Crystal record: Pb3ZrO5 (I4/mcm)

This crystal was built from Ba3TiO5 (I4/mcm) by replacing Ba by Pb, then replacing Ti by Zr.

PBEsol: plane-wave DFT (Quantum ESPRESSO), gave the structure
SevenNet-l3i5: machine-learned potential, relaxed for itself

Computing times, on virtual CPUs of a shared server
Method | k-points | One run
PBEsol (Quantum ESPRESSO) | 6×6×6 | 5 min on 8 CPUs
SevenNet-l3i5 | n/a | 1 s on 1 CPU
One run is the wall time to compute the 18-atom cell from scratch, at fixed geometry with those k-points, plus any analysis of its bands, orbitals and charges, which differs between methods.

A machine-learned potential finds that this structure, once disturbed, distorts and gains at least 76 meV per atom. Spin-orbit coupling is left out of the properties listed below, though the crystal holds Pb.

The crystal is tetragonal (I4/mcm). Its primitive cell in extended XYZ format, in Å:
18
Lattice="-3.4625 3.4625 6.0294 3.4625 -3.4625 6.0294 3.4625 3.4625 -6.0294" pbc="T T T"
O 1.126 4.588 1.875
O 2.337 -1.126 4.154
O 2.337 -1.126 7.904
O 2.337 1.126 1.875
O 2.337 1.126 -1.875
O 1.126 4.588 -1.875
O 1.126 2.337 4.154
O 1.126 2.337 7.904
O 0 0 0
O 0 0 6.029
Zr 0 3.462 3.015
Zr 3.462 0 3.015
Pb 0 0 3.015
Pb 0 0 9.044
Pb 4.818 1.355 0
Pb -1.355 2.107 6.029
Pb 2.107 1.355 6.029
Pb 1.355 2.107 0

Zr has 4 O at 1.96 Å.

At 0 K, SevenNet-l3i5 finds it unstable, with imaginary vibration at the zone centre (down to 136i cm⁻¹).

Band gap (eV): PBEsol gives 1.50
Formation energy (eV/atom): PBEsol gives −1.705
Volume per atom (Å³): PBEsol gives 16.06, SevenNet-l3i5 gives 17.14

In PBEsol the gap is indirect; the valence edge is mainly O p and Pb s.